Crystal record: EuAu4Si2 (P42/mmc)

The starting structure is that of CeAu4Si2 (P-4m2), with Ce replaced by Eu.

VASP relaxed the atoms and the lattice in PBE+U, with PBE PAW potentials (Si, Eu, Au), a 520 eV cutoff, Gaussian smearing of 0.1 eV, U = 6 eV on Eu f and 6×6×1 k-points along the computed cell's own vectors. The spins are collinear and spin–orbit coupling is left out, so no moment has an orbital part. An atom's moment is the part within a sphere round it, so the atoms' moments needn't add up to the cell's. In a test, a search of spin orders like the one below ended with antiparallel spins for three in four known antiferromagnets, and with parallel ones for seven in eight ferromagnets.

Computing times, on virtual CPUs of a shared server
Method | k-points | Work | Runs | Total CPU time
PBE+U (VASP) | 6×6×1 | 1 cell of 28 atoms, relaxed | 4 | 39 h
A total includes any relaxation, mostly from another method's geometry, and further runs for band edges, spin states, other properties or references, whose cells and meshes can differ.

The PBE+U formation energy is against the pure elements, each relaxed by the same method, and has no fitted corrections. In a test on known compounds, such values lay typically 0.05 eV per atom from measured enthalpies, and over 0.18 in one case of ten. It doesn't show whether the crystal is stable against other compounds.

The crystal is tetragonal, P42/mmc (No. 131), with a = 4.510 Å, c = 26.858 Å. These and the sites are of the conventional cell, and the computed one has 28 atoms.

Element | Site | Position | Spin moment in PBE+U (μB)
Si | 4g | 0, 0, 0.2044 | 0.00
Si | 4i | 0, 1/2, 0.0455 | 0.00
Eu | 2d | 1/2, 0, 0 | 6.70
Eu | 2f | 1/2, 1/2, 1/4 | 6.71
Au | 4i | 1/2, 0, 0.1634 | 0.00
Au | 4h | 1/2, 1/2, 0.0863 | 0.00
Au | 4i | 0, 1/2, 0.1620 | 0.00
Au | 4g | 0, 0, 0.0885 | 0.00

Net spin moment of the 28-atom cell: PBE+U gives 28.30 μB
Formation energy: PBE+U gives −0.412 eV/atom
Volume: PBE+U gives 19.51 Å³ per atom

In PBE+U the state given has parallel spins, and no gap or one of under 0.1 eV. Its spins started with sizes of 7 μB on Eu. The crystal was first relaxed from a start with parallel spins, and one other pattern of signs was then tried at that geometry. The first state is the one given. The other had antiparallel spins that cancel, and lay within 1 meV per atom of Eu of it, above or below. So small a difference leaves the true order open. The relaxation kept the symmetry of the atoms and their starting spins. Any distortions of under 0.02 Å were then averaged out. The crystal started in the space group P-4m2 and ended in P42/mmc.